Relaxed structures: ZrS

Films of ZrS with (11-20) faces were cut to different thicknesses. Each has the bulk's composition, and bare surfaces. The in-plane lattice was held at the bulk's, and all atoms relaxed.

The (11-20) surface of ZrS (P-6m2), 3.5 Å film, relaxed in PBE (GPAW):
4
Lattice="3.4565 0 0 0 5.9721 0 0 0 14.7266" pbc="T T F"
S 1.728 4.728 6.119
Zr 0 0.249 7.364
Zr 0 3.235 7.363
S 1.728 1.742 8.608

The (11-20) surface of ZrS (P-6m2), 5.2 Å film, relaxed in PBE (GPAW):
6
Lattice="3.4565 0 0 0 5.9721 0 0 0 16.4533" pbc="T T F"
S 1.728 4.995 6.375
Zr 0 3.125 6.778
S 1.728 1.881 8.227
Zr 0 5.768 8.227
Zr 0 3.125 9.675
S 1.728 4.995 10.078

The (11-20) surface of ZrS (P-6m2), 6.9 Å film, relaxed in PBE (GPAW):
8
Lattice="3.4565 0 0 0 5.9721 0 0 0 18.1799" pbc="T T F"
S 1.728 4.963 6.428
Zr 0 3.099 6.723
S 1.728 1.948 8.214
Zr 0 5.916 8.204
Zr 0 2.93 9.976
S 1.728 4.934 9.966
Zr 0 0.113 11.457
S 1.728 1.977 11.752

The (11-20) surface of ZrS (P-6m2), 8.6 Å film, relaxed in PBE (GPAW):
10
Lattice="3.4565 0 0 0 5.9721 0 0 0 19.9066" pbc="T T F"
S 1.728 4.985 6.425
Zr 0 3.131 6.772
S 1.728 1.929 8.232
Zr 0 5.902 8.217
Zr 0 2.959 9.953
S 1.728 4.963 9.953
S 1.728 1.929 11.675
Zr 0 5.902 11.69
Zr 0 3.131 13.134
S 1.728 4.985 13.482
